Relaxed structures: Nb4InGaC2

In Nb4InGaC2, every In atom was replaced by Cd or Pb. Each began in the structure of Nb4InGaC2, and the atoms and the lattice relaxed within its symmetry.

Nb4InGaC2 (P-6m2), relaxed in LDA (VASP):
{"group": "P-6m2", "cell": {"a": 3.138, "c": 13.798}, "sites": [["C", "2h", "1/3", "2/3", 0.259], ["Ga", "1b", 0, 0, 0.5], ["In", "1e", "2/3", "1/3", 0], ["Nb", "2g", 0, 0, 0.1726], ["Nb", "2i", "2/3", "1/3", 0.3463]]}

Nb4CdGaC2 (P-6m2), relaxed in PBEsol (GPAW):
{"group": "P-6m2", "cell": {"a": 3.135, "c": 13.893}, "sites": [["C", "2h", "1/3", "2/3", 0.2577], ["Cd", "1e", "2/3", "1/3", 0], ["Ga", "1b", 0, 0, 0.5], ["Nb", "2g", 0, 0, 0.1746], ["Nb", "2i", "2/3", "1/3", 0.3447]]}

Nb4PbGaC2 (P-6m2), relaxed in PBEsol (GPAW):
{"group": "P-6m2", "cell": {"a": 3.187, "c": 13.721}, "sites": [["C", "2h", "1/3", "2/3", 0.2604], ["Ga", "1b", 0, 0, 0.5], ["Nb", "2g", 0, 0, 0.1759], ["Nb", "2i", "2/3", "1/3", 0.3456], ["Pb", "1e", "2/3", "1/3", 0]]}

Nb4PbGaC2 (P-6m2), relaxed in LDA (VASP):
{"group": "P-6m2", "cell": {"a": 3.19, "c": 13.642}, "sites": [["C", "2h", "1/3", "2/3", 0.2613], ["Ga", "1b", 0, 0, 0.5], ["Nb", "2g", 0, 0, 0.1759], ["Nb", "2i", "2/3", "1/3", 0.3473], ["Pb", "1e", "2/3", "1/3", 0]]}

Nb4CdGaC2 (P-6m2), held on the lattice of Nb4InGaC2, relaxed in r2SCAN (VASP):
{"group": "P-6m2", "cell": {"a": 3.16, "c": 14.001}, "sites": [["C", "2h", "1/3", "2/3", 0.2586], ["Cd", "1e", "2/3", "1/3", 0], ["Ga", "1b", 0, 0, 0.5], ["Nb", "2g", 0, 0, 0.1758], ["Nb", "2i", "2/3", "1/3", 0.3458]]}

Nb4CdGaC2 (P-6m2), held on the lattice of Nb4InGaC2, relaxed in PBEsol (GPAW):
{"group": "P-6m2", "cell": {"a": 3.135, "c": 13.897}, "sites": [["C", "2h", "1/3", "2/3", 0.2577], ["Cd", "1e", "2/3", "1/3", 0], ["Ga", "1b", 0, 0, 0.5], ["Nb", "2g", 0, 0, 0.1746], ["Nb", "2i", "2/3", "1/3", 0.3447]]}
